Orthorhombic HfTi2Si3 from first principles

The starting structure is that of TiSi (Cmmm), with 1/3 of the Ti replaced by Hf in one ordered arrangement.

We optimised the atoms and lattice with plane-wave PBEsol in VASP, keeping the symmetry. For comparison we relaxed it with the machine-learned potential PET-OMat-S and r2SCAN (VASP).

Computing times, on virtual CPUs of a shared server
Method | k-points | One run
PBEsol (VASP) | 13×13×3 | 96 s on 1 CPU
r2SCAN (VASP) | 13×13×3 | 2.7 min on 2 CPUs
PET-OMat-S | n/a | under 1 s on 1 CPU
One run is the wall time to compute the 6-atom cell from scratch, at fixed geometry with those k-points, plus any analysis of its bands, orbitals and charges, which differs between methods.

A machine-learned potential finds that this structure, once disturbed, distorts and gains at least 128 meV per atom. The density of states is a broadened average over interpolated bands, and can be 20% or more from the value at the Fermi level itself.

The crystal is orthorhombic, Cmmm (No. 65), with a = 3.693 Å, b = 4.315 Å, c = 11.375 Å. Its sites are Si 4k (0, 0, 0.1775), 2d (0, 0, 1/2); Ti 4l (0, 1/2, 0.3382); Hf 2b (0, 1/2, 0).

Property | Method and value
Formation energy (eV/atom) | PBEsol gives −0.568, PET-OMat-S gives −0.483
Volume per atom (Å³) | PBEsol gives 15.10, PET-OMat-S gives 15.78, r2SCAN gives 15.48
Density of states at E_F (states/eV per atom) | PBEsol gives 0.52, r2SCAN gives 0.52

It has no band gap in PBEsol.

At 0 K, PET-OMat-S finds it unstable, with imaginary vibration at the zone centre (down to 49i cm⁻¹).